Relaxed structures: ZrGeSb

Shear strain was applied to ZrGeSb between [100] and [001]. The strain is the decrease of the right angle between them, in hundredths of a radian. Indices refer to the conventional cell of the ordered crystal (P4/nmm). Only the atoms relaxed in the strained cells.

ZrGeSb (P4/nmm), relaxed in PBEsol (GPAW):
{"group": "P4/nmm", "origin": 2, "cell": {"a": 3.782, "c": 8.594}, "sites": [["Ge", "2a", 0.25, 0.75, 0], ["Sb", "2c", 0.25, 0.25, 0.3895], ["Zr", "2c", 0.25, 0.25, 0.7501]]}

ZrGeSb (P4/nmm), +1.5% shear strain between [100] and [001], relaxed in PBEsol (GPAW):
{"group": "P2_1/m", "cell": {"a": 3.782, "b": 3.782, "c": 8.595, "beta": 90.86}, "sites": [["Ge", "2e", 0.2489, 0.25, 0.9999], ["Sb", "2e", 0.2522, 0.75, 0.3895], ["Zr", "2e", 0.2502, 0.75, 0.7501]]}

ZrGeSb (P4/nmm), +3% shear strain between [100] and [001], relaxed in PBEsol (GPAW):
{"group": "P2_1/m", "cell": {"a": 3.782, "b": 3.782, "c": 8.595, "beta": 91.72}, "sites": [["Ge", "2e", 0.2479, 0.25, 0.9998], ["Sb", "2e", 0.2544, 0.75, 0.3894], ["Zr", "2e", 0.2504, 0.75, 0.7501]]}

ZrGeSb (P4/nmm), +4.5% shear strain between [100] and [001], relaxed in PBEsol (GPAW):
{"group": "P2_1/m", "cell": {"a": 3.783, "b": 3.782, "c": 8.597, "beta": 92.58}, "sites": [["Ge", "2e", 0.2469, 0.25, 0.9995], ["Sb", "2e", 0.2566, 0.75, 0.3892], ["Zr", "2e", 0.2505, 0.75, 0.7499]]}
